Computed properties of BaW2O6 (P-31m)

BaW2O6 was modelled from CaW2O6 (P-31m) by replacing Ca by Ba.

We optimised the atoms and lattice with plane-wave r2SCAN in VASP, keeping the symmetry. We then ran MS2 (VASP) on the result. For comparison we relaxed it with PBEsol (VASP) and the machine-learned potential PET-OMAD-S.

Computing times, on virtual CPUs of a shared Intel Xeon server
Method | k-points | One run
r2SCAN (VASP) | 8×8×7 | 5.2 min on 2 CPUs
PBEsol (VASP) | 8×8×7 | 3.4 min on 1 CPU
MS2 (VASP) | 8×8×7 | 8.5 min on 1 CPU
PET-OMAD-S | n/a | under 1 s on 1 CPU
One run is the wall time to compute the 9-atom cell from scratch, at fixed geometry with those k-points, plus any analysis of its bands, orbitals and charges, which differs between methods.

A machine-learned potential finds that this structure, once disturbed, distorts and gains at least 12 meV per atom. Optical values are for the mean permittivity over polarisations, from direct transitions, broadened by 0.1 eV or more, and lack excitons, local fields and phonons. They have a k-mesh of their own (12×12×10), which can leave them a few per cent off. Free electrons have Gaussian fillings of 0.2 eV here, and an assumed damping of 0.1 eV. In tests on transparent crystals, the index at 589 nm was typically 11% too high in PBEsol and 6% too high in r2SCAN. In tests on known metals, the reflectance of orange or red light was typically 5 points off, but up to 30 in coloured ones such as copper and gold. In tests on known crystals, the index and extinction at 193 nm were typically 0.1 off, and at times 0.6.

The crystal is trigonal (P-31m). Its primitive cell in fractional coordinates:
a, b, c = 5.424, 5.424, 5.485 Å; α, β, γ = 90°, 90°, 120°
O 0.3946 0 0.3076
O 0.6054 0 0.6924
O 0 0.3946 0.3076
O 0 0.6054 0.6924
O 0.6054 0.6054 0.3076
O 0.3946 0.3946 0.6924
Ba 0 0 0
W 0.3333 0.6667 0.5
W 0.6667 0.3333 0.5

Ba has 6 O at 2.73 Å; W has 6 O at 1.97 Å.

Property | r2SCAN | PBEsol | PET-OMAD-S | MS2
Formation energy (eV/atom) | −2.426 | −2.316 | n/a | n/a
Volume per atom (Å³) | 15.53 | 15.28 | 15.17 | n/a
Reflectance at 589 nm (%) | 5.2 | 7.4 | n/a | 5.8
Refractive index at 589 nm | 1.59 | 1.75 | n/a | 1.64
Extinction coefficient at 193 nm | 0.93 | 0.78 | n/a | 0.75
Bulk modulus (GPa) | n/a | 93 | 81 | n/a
Shear modulus (GPa) | n/a | 22 | 22 | n/a
Debye temperature from elasticity (K) | n/a | 236 | 237 | n/a

It has no band gap in r2SCAN.

At 0 K, PBEsol finds no imaginary vibration at the zone centre, though PET-OMAD-S finds it unstable, with imaginary vibration in a supercell of 72 atoms (down to 35i cm⁻¹).